Relaxed structures: InGa6Sb7

One point defect at a time was put into InGa6Sb7: In-on-Sb antisite (site 3 of 7); Cu interstitial. The perfect cell has 42 atoms. Its lattice was held, and the atoms relaxed.

InGa6Sb7 (R3m), relaxed in r2SCAN+SOC:
{"group": "R3m", "cell": {"a": 4.379, "c": 75.205}, "sites": [["Ga", "3a", 0, 0, 0.002], ["Ga", "3a", 0, 0, 0.1425], ["Ga", "3a", 0, 0, 0.429], ["Ga", "3a", 0, 0, 0.5695], ["Ga", "3a", 0, 0, 0.7155], ["Ga", "3a", 0, 0, 0.856], ["In", "3a", 0, 0, 0.2863], ["Sb", "3a", 0, 0, 0.0372], ["Sb", "3a", 0, 0, 0.1778], ["Sb", "3a", 0, 0, 0.3237], ["Sb", "3a", 0, 0, 0.4643], ["Sb", "3a", 0, 0, 0.6047], ["Sb", "3a", 0, 0, 0.7508], ["Sb", "3a", 0, 0, 0.8913]]}

A neutral In-on-Sb antisite (site 3 of 7) in InGa6Sb7 (R3m), 42-atom cell, relaxed in r2SCAN:
42
Lattice="-6.5686 -3.7924 0 6.5686 -3.7924 0 2.1895 1.2641 25.06" pbc="T T T"
Ga -2.189 -3.792 0.139
Ga 2.191 -3.791 0.129
Ga 0.002 0.001 0.129
Sb -2.188 -3.791 2.803
Sb 2.192 -3.791 2.796
Sb 0.002 0.002 2.796
Ga 2.19 -6.319 3.666
Ga 0.003 -2.527 3.663
Ga 4.381 -2.529 3.666
Sb -4.378 -2.528 6.33
Sb 0.001 -2.528 6.326
Sb 4.38 -2.528 6.33
Ga 0 -5.055 7.197
Ga -2.188 -1.265 7.197
Ga 2.19 -1.264 7.198
Sb 0 -5.049 9.858
Sb -2.183 -1.268 9.858
Sb 2.184 -1.267 9.859
Ga -2.194 -3.795 10.727
Ga 2.193 -3.795 10.726
Ga 6.568 -3.788 10.726
Sb -2.189 -3.792 13.386
Sb 2.187 -3.793 13.384
Sb -0.002 -0.002 13.384
Ga 0 -2.529 14.248
Ga -4.381 -2.529 14.265
Ga 4.378 -2.53 14.265
Sb 2.188 -6.321 16.928
In -0.002 -2.53 16.903
Sb 4.378 -2.53 16.928
Ga -0.002 -5.024 17.703
Ga -2.163 -1.282 17.703
Ga 2.158 -1.282 17.699
Sb 0 -5.079 20.368
Sb 4.36 -5.045 20.368
Sb 2.207 -1.254 20.367
In -2.168 -3.78 21.49
In 2.165 -3.779 21.491
In -0.001 -0.028 21.491
Sb -2.185 -3.79 24.326
Sb 2.188 -3.789 24.327
Sb 0.002 -0.003 24.327

A neutral In-on-Sb antisite (site 3 of 7) in InGa6Sb7 (R3m), 42-atom cell, relaxed in PBEsol (doubtful: it relaxed to a cell whose proportions differ from the given one's by over 8%):
42
Lattice="-6.5447 -3.7786 0 6.5447 -3.7786 0 2.1816 1.2595 24.954" pbc="T T T"
Ga -2.181 -3.778 0.133
Ga 2.184 -3.778 0.121
Ga 0.002 0.001 0.121
Sb -2.179 -3.777 2.788
Sb 2.184 -3.777 2.78
Sb 0.003 0.002 2.78
Ga 2.182 -6.296 3.648
Ga 0.003 -2.517 3.645
Ga 4.365 -2.52 3.648
Sb -4.362 -2.518 6.304
Sb 0.002 -2.518 6.3
Sb 4.364 -2.519 6.304
Ga 0 -5.037 7.169
Ga -2.18 -1.261 7.169
Ga 2.182 -1.259 7.169
Sb 0 -5.03 9.822
Sb -2.174 -1.263 9.822
Sb 2.176 -1.263 9.823
Ga -2.186 -3.781 10.687
Ga 2.185 -3.781 10.686
Ga 6.544 -3.774 10.686
Sb -2.18 -3.778 13.339
Sb 2.178 -3.779 13.336
Sb -0.002 -0.003 13.336
Ga -4.366 -2.52 14.211
Ga -0.001 -2.519 14.2
Ga 4.361 -2.521 14.211
In -0.002 -2.52 16.844
Sb 2.179 -6.298 16.865
Sb 4.362 -2.521 16.865
Ga -0.003 -5.003 17.616
Ga -2.153 -1.28 17.616
Ga 2.148 -1.279 17.612
Sb 0 -5.064 20.274
Sb 4.341 -5.025 20.274
Sb 2.202 -1.248 20.272
In -2.157 -3.764 21.395
In 2.154 -3.764 21.397
In -0.001 -0.031 21.397
Sb -2.177 -3.776 24.217
Sb 2.18 -3.774 24.218
Sb 0.003 -0.003 24.218

A neutral In-on-Sb antisite (site 3 of 7) in InGa6Sb7 (R3m), 42-atom cell, relaxed in r2SCAN+SOC:
42
Lattice="-6.5691 -3.7927 0 6.5691 -3.7927 0 2.1897 1.2642 25.0684" pbc="T T T"
Ga -2.189 -3.792 0.141
Ga 2.191 -3.792 0.13
Ga 0.001 0.001 0.13
Sb -2.188 -3.792 2.804
Sb 2.192 -3.792 2.796
Sb 0.002 0.002 2.796
Ga 2.19 -6.319 3.668
Ga 0.003 -2.527 3.665
Ga 4.381 -2.529 3.668
Sb -4.378 -2.528 6.331
Sb 0.002 -2.527 6.326
Sb 4.381 -2.528 6.331
Ga 0 -5.055 7.2
Ga -2.188 -1.265 7.2
Ga 2.19 -1.264 7.2
Sb 0.001 -5.049 9.86
Sb -2.182 -1.268 9.86
Sb 2.185 -1.267 9.861
Ga -2.193 -3.795 10.73
Ga 2.195 -3.795 10.729
Ga 6.569 -3.787 10.729
Sb -2.187 -3.791 13.388
Sb 2.188 -3.792 13.386
Sb -0.001 -0.002 13.386
Ga -4.38 -2.529 14.266
Ga 0.001 -2.528 14.258
Ga 4.379 -2.529 14.266
Sb 2.187 -6.321 16.931
In -0.003 -2.53 16.907
Sb 4.378 -2.53 16.931
Ga -0.003 -5.023 17.709
Ga -2.162 -1.284 17.709
Ga 2.157 -1.283 17.705
Sb -0.002 -5.081 20.377
Sb 4.358 -5.046 20.377
Sb 2.206 -1.255 20.375
In -2.169 -3.781 21.499
In 2.164 -3.78 21.5
In -0.002 -0.028 21.5
Sb -2.186 -3.791 24.335
Sb 2.188 -3.789 24.336
Sb 0.002 -0.003 24.336

A neutral Cu interstitial in InGa6Sb7 (R3m), 42-atom cell, relaxed in r2SCAN:
43
Lattice="-6.5686 -3.7924 0 6.5686 -3.7924 0 2.1895 1.2641 25.06" pbc="T T T"
Ga -2.14 -3.824 0.221
Ga 2.239 -3.823 0.232
Ga 0.048 -0.03 0.221
Sb -2.141 -3.822 2.863
Sb 2.238 -3.823 2.877
Sb 0.049 -0.031 2.863
Ga -4.33 -2.561 3.715
Ga 0.047 -2.558 3.715
Ga 4.431 -2.557 3.715
Sb -4.329 -2.559 6.361
Sb 0.049 -2.558 6.361
Sb 4.429 -2.558 6.36
Ga 0.05 -5.086 7.213
Ga -2.14 -1.294 7.213
Ga 2.24 -1.294 7.213
Sb 0.05 -5.086 9.863
Sb -2.14 -1.293 9.863
Sb 2.24 -1.294 9.863
Ga -2.139 -3.822 10.714
Ga 2.24 -3.822 10.715
Ga 0.051 -0.03 10.714
Sb -2.138 -3.822 13.365
Sb 2.245 -3.819 13.367
Sb 0.051 -0.028 13.365
Ga -4.327 -2.557 14.195
Ga 0.053 -2.557 14.195
Ga 4.434 -2.555 14.217
Sb -4.326 -2.557 16.858
Sb 0.052 -2.556 16.858
Sb 4.432 -2.556 16.885
Ga 0.059 -5.081 17.685
Ga -2.137 -1.299 17.682
Ga 2.237 -1.29 17.682
Sb 0.085 -5.066 20.36
Sb -2.135 -1.333 20.357
Sb 2.208 -1.271 20.357
Cu 4.43 -2.557 20.531
In -2.136 -3.814 21.621
In 2.237 -3.824 21.614
In 0.059 -0.031 21.621
Sb -2.142 -3.827 24.429
Sb 2.242 -3.821 24.424
Sb 0.045 -0.03 24.429

A neutral Cu interstitial in InGa6Sb7 (R3m), 42-atom cell, relaxed in PBEsol (doubtful: it relaxed to a cell whose proportions differ from the given one's by over 8%):
43
Lattice="-6.5447 -3.7786 0 6.5447 -3.7786 0 2.1816 1.2595 24.954" pbc="T T T"
Ga -2.132 -3.81 0.21
Ga 2.231 -3.809 0.239
Ga 0.048 -0.029 0.21
Sb -2.133 -3.809 2.846
Sb 0.049 -0.031 2.846
Sb 2.23 -3.809 2.873
Ga -4.314 -2.554 3.698
Ga 0.045 -2.547 3.698
Ga 4.417 -2.546 3.699
Sb -4.314 -2.551 6.335
Sb 0.048 -2.548 6.335
Sb 4.414 -2.548 6.336
Ga 0.051 -5.067 7.184
Ga -2.133 -1.289 7.184
Ga 2.231 -1.29 7.184
Sb 0.05 -5.068 9.827
Sb -2.133 -1.29 9.827
Sb 2.23 -1.29 9.827
Ga -2.132 -3.81 10.673
Ga 2.233 -3.808 10.676
Ga 0.049 -0.029 10.673
Sb -2.13 -3.811 13.316
Sb 2.24 -3.803 13.319
Sb 0.048 -0.027 13.316
Ga -4.311 -2.547 14.136
Ga 0.052 -2.548 14.136
Ga 4.419 -2.546 14.183
Sb -4.31 -2.549 16.788
Sb 0.052 -2.547 16.788
Sb 4.416 -2.547 16.848
Ga 0.065 -5.059 17.619
Ga -2.13 -1.301 17.617
Ga 2.222 -1.282 17.617
Sb 0.106 -5.036 20.28
Cu 4.414 -2.548 20.291
Sb -2.127 -1.353 20.278
Sb 2.179 -1.253 20.278
In -2.128 -3.84 21.529
In 2.263 -3.79 21.521
In 0.025 -0.011 21.529
Sb -2.134 -3.818 24.325
Sb 2.239 -3.804 24.318
Sb 0.04 -0.027 24.325

A neutral Cu interstitial in InGa6Sb7 (R3m), 42-atom cell, relaxed in r2SCAN+SOC:
43
Lattice="-6.5691 -3.7927 0 6.5691 -3.7927 0 2.1897 1.2642 25.0684" pbc="T T T"
Ga -2.141 -3.824 0.222
Ga 2.239 -3.823 0.231
Ga 0.048 -0.03 0.222
Sb -2.141 -3.823 2.865
Sb 2.238 -3.824 2.877
Sb 0.049 -0.031 2.865
Ga -4.33 -2.561 3.717
Ga 0.047 -2.558 3.717
Ga 4.431 -2.557 3.716
Sb -4.33 -2.559 6.362
Sb 0.049 -2.558 6.362
Sb 4.43 -2.558 6.362
Ga 0.05 -5.087 7.215
Ga -2.14 -1.294 7.215
Ga 2.24 -1.294 7.215
Sb 0.05 -5.087 9.866
Sb -2.14 -1.293 9.866
Sb 2.24 -1.294 9.866
Ga -2.139 -3.822 10.717
Ga 2.24 -3.822 10.718
Ga 0.051 -0.03 10.717
Sb -2.138 -3.822 13.369
Sb 2.245 -3.82 13.371
Sb 0.051 -0.028 13.369
Ga -4.327 -2.557 14.199
Ga 0.052 -2.557 14.199
Ga 4.434 -2.556 14.221
Sb -4.326 -2.558 16.863
Sb 0.052 -2.556 16.863
Sb 4.433 -2.556 16.889
Ga 0.059 -5.082 17.689
Ga -2.137 -1.299 17.688
Ga 2.237 -1.29 17.688
Sb 0.084 -5.067 20.365
Sb -2.136 -1.332 20.363
Sb 2.209 -1.271 20.363
Cu 4.431 -2.558 20.552
In -2.136 -3.813 21.629
In 2.235 -3.825 21.622
In 0.06 -0.031 21.629
Sb -2.142 -3.827 24.438
Sb 2.242 -3.821 24.432
Sb 0.045 -0.03 24.438
